Relaxed structures: CuInSe2

In CuInSe2, every Cu atom was replaced by Li or Au. Each began in the structure of CuInSe2, and the atoms and the lattice relaxed within its symmetry.

CuInSe2 (P-4m2), relaxed in LDA (SIESTA):
{"group": "P-4m2", "cell": {"a": 4.112, "c": 5.675}, "sites": [["Cu", "1a", 0, 0, 0], ["In", "1c", 0.5, 0.5, 0.5], ["Se", "2g", 0, 0.5, 0.2168]]}

LiInSe2 (P-4m2), relaxed in r2SCAN (VASP):
{"group": "P-4m2", "cell": {"a": 4.151, "c": 6.052}, "sites": [["In", "1c", 0.5, 0.5, 0.5], ["Li", "1a", 0, 0, 0], ["Se", "2g", 0, 0.5, 0.2402]]}

LiInSe2 (P-4m2), relaxed in LDA (SIESTA):
{"group": "P-4m2", "cell": {"a": 4.123, "c": 5.851}, "sites": [["In", "1c", 0.5, 0.5, 0.5], ["Li", "1a", 0, 0, 0], ["Se", "2g", 0, 0.5, 0.2315]]}

AuInSe2 (P-4m2), unstable to distortion according to a learned potential, relaxed in PBEsol (GPAW):
{"group": "P-4m2", "cell": {"a": 4.254, "c": 6.007}, "sites": [["Au", "1a", 0, 0, 0], ["In", "1c", 0.5, 0.5, 0.5], ["Se", "2g", 0, 0.5, 0.2423]]}

AuInSe2 (P-4m2), unstable to distortion according to a learned potential, relaxed in LDA (SIESTA):
{"group": "P-4m2", "cell": {"a": 4.263, "c": 5.968}, "sites": [["Au", "1a", 0, 0, 0], ["In", "1c", 0.5, 0.5, 0.5], ["Se", "2g", 0, 0.5, 0.2427]]}
